Relaxed structures: Ti4SnTe8

Films of Ti4SnTe8 with (001) faces were cut to different thicknesses. Each has the bulk's composition, and bare surfaces. Indices refer to the conventional cell of the ordered crystal (F-43m). The in-plane lattice was held at the bulk's, and all atoms relaxed.

Ti4SnTe8 (F-43m), spin-polarized, relaxed in r2SCAN (doubtful):
{"group": "F-43m", "cell": {"a": 11.507}, "sites": [["Sn", "4a", 0, 0, 0], ["Te", "16e", 0.1283, 0.1283, 0.6283], ["Te", "16e", 0.1412, 0.1412, 0.1412], ["Ti", "16e", 0.1063, 0.1063, 0.3937]]}

The (001) surface of Ti4SnTe8 (F-43m), 5.6 Å film, spin-polarized, relaxed in PBEsol:
13
Lattice="7.9485 0 0 0 7.9485 0 0 0 16.2038" pbc="T T F"
Te 0 1.99 6.409
Te 0 5.958 6.409
Te 3.974 1.631 6.511
Te 3.974 6.318 6.511
Ti 1.704 0 7.132
Ti 6.245 0 7.132
Sn 3.974 3.974 8.102
Ti 0 1.704 9.072
Ti 0 6.245 9.072
Te 1.631 3.974 9.693
Te 6.318 3.974 9.693
Te 1.99 0 9.795
Te 5.958 0 9.795

The (001) surface of Ti4SnTe8 (F-43m), 5.6 Å film, spin-polarized, relaxed in r2SCAN (doubtful):
13
Lattice="8.1369 0 0 0 8.1369 0 0 0 16.2038" pbc="T T F"
Te 0 1.924 6.395
Te 0 6.213 6.395
Te 4.068 1.729 6.461
Te 4.068 6.408 6.461
Ti 1.866 0 7.128
Ti 6.271 0 7.128
Sn 4.068 4.068 8.102
Ti 0 1.866 9.076
Ti 0 6.271 9.076
Te 1.729 4.068 9.743
Te 6.408 4.068 9.743
Te 1.924 0 9.809
Te 6.213 0 9.809

The (001) surface of Ti4SnTe8 (F-43m), 11.2 Å film, spin-polarized, relaxed in PBEsol:
26
Lattice="7.9485 0 0 0 7.9485 0 0 0 21.8241" pbc="T T F"
Te 3.974 1.598 6.419
Te 3.974 6.35 6.419
Te 0 2.039 6.626
Te 0 5.91 6.626
Ti 1.709 0 7.155
Ti 6.24 0 7.155
Sn 3.974 3.974 7.93
Ti 0 1.652 9.32
Ti 0 6.297 9.32
Te 2.099 0 9.747
Te 5.849 0 9.747
Te 1.723 3.974 9.658
Te 6.226 3.974 9.658
Te 3.974 1.875 12.077
Te 3.974 6.073 12.077
Te 0 2.252 12.166
Te 0 5.697 12.166
Ti 2.323 3.974 12.504
Ti 5.626 3.974 12.504
Sn 0 0 13.895
Ti 3.974 2.265 14.669
Ti 3.974 5.683 14.669
Te 1.936 3.974 15.198
Te 6.013 3.974 15.198
Te 2.376 0 15.405
Te 5.573 0 15.405

The (001) surface of Ti4SnTe8 (F-43m), 11.2 Å film, spin-polarized, relaxed in r2SCAN (doubtful):
26
Lattice="8.1369 0 0 0 8.1369 0 0 0 21.8241" pbc="T T F"
Te 4.068 1.658 6.28
Te 4.068 6.479 6.28
Te 0 1.971 6.505
Te 0 6.166 6.505
Ti 1.843 0 7.064
Ti 6.293 0 7.064
Sn 4.068 4.068 7.837
Ti 0 1.835 9.257
Ti 0 6.302 9.257
Te 1.809 4.068 9.615
Te 6.328 4.068 9.615
Te 2.02 0 9.694
Te 6.117 0 9.694
Te 4.068 2.049 12.13
Te 4.068 6.088 12.13
Te 0 2.26 12.209
Te 0 5.877 12.209
Ti 2.234 4.068 12.567
Ti 5.903 4.068 12.567
Sn 0 0 13.987
Ti 4.068 2.225 14.76
Ti 4.068 5.912 14.76
Te 2.097 4.068 15.319
Te 6.04 4.068 15.319
Te 2.411 0 15.544
Te 5.726 0 15.544

The (001) surface of Ti4SnTe8 (F-43m), 16.9 Å film, spin-polarized, relaxed in PBEsol:
39
Lattice="7.9485 0 0 0 7.9485 0 0 0 27.4443" pbc="T T F"
Te 3.974 1.589 6.416
Te 3.974 6.36 6.416
Te 0 2.038 6.611
Te 0 5.91 6.611
Ti 1.705 0 7.163
Ti 6.244 0 7.163
Sn 3.974 3.974 7.908
Ti 0 1.658 9.299
Ti 0 6.29 9.299
Te 1.747 3.974 9.654
Te 6.202 3.974 9.654
Te 2.096 0 9.763
Te 5.852 0 9.763
Te 0 2.285 12.12
Te 0 5.663 12.12
Te 3.974 1.86 12.244
Te 3.974 6.088 12.244
Ti 2.339 3.974 12.549
Ti 5.61 3.974 12.549
Sn 0 0 13.722
Ti 3.974 2.339 14.896
Ti 3.974 5.61 14.896
Te 1.86 3.974 15.2
Te 6.088 3.974 15.2
Te 2.285 0 15.324
Te 5.663 0 15.324
Te 0 2.096 17.682
Te 0 5.852 17.682
Te 3.974 1.747 17.79
Te 3.974 6.202 17.79
Ti 1.658 0 18.145
Ti 6.29 0 18.145
Sn 3.974 3.974 19.537
Ti 0 1.705 20.281
Ti 0 6.244 20.281
Te 2.038 0 20.833
Te 5.91 0 20.833
Te 1.589 3.974 21.028
Te 6.36 3.974 21.028

The (001) surface of Ti4SnTe8 (F-43m), 16.9 Å film, spin-polarized, relaxed in r2SCAN (doubtful):
39
Lattice="8.1369 0 0 0 8.1369 0 0 0 27.4443" pbc="T T F"
Te 4.068 1.689 6.205
Te 4.068 6.448 6.205
Te 0 1.944 6.48
Te 0 6.193 6.48
Ti 1.879 0 7.015
Ti 6.258 0 7.015
Sn 4.068 4.068 7.782
Ti 0 1.678 9.219
Ti 0 6.459 9.219
Te 1.794 4.068 9.513
Te 6.342 4.068 9.513
Te 2.126 0 9.643
Te 6.01 0 9.643
Te 0 2.322 12.089
Te 0 5.815 12.089
Te 4.068 1.95 12.337
Te 4.068 6.187 12.337
Ti 2.365 4.068 12.383
Ti 5.772 4.068 12.383
Sn 0 0 13.722
Ti 4.068 2.365 15.062
Te 1.95 4.068 15.107
Te 6.187 4.068 15.107
Ti 4.068 5.772 15.062
Te 2.322 0 15.355
Te 5.815 0 15.355
Te 0 2.126 17.802
Te 0 6.01 17.802
Te 4.068 1.794 17.931
Te 4.068 6.342 17.931
Ti 1.678 0 18.226
Ti 6.459 0 18.226
Sn 4.068 4.068 19.662
Ti 0 1.879 20.43
Ti 0 6.258 20.43
Te 1.944 0 20.964
Te 6.193 0 20.964
Te 1.689 4.068 21.24
Te 6.448 4.068 21.24
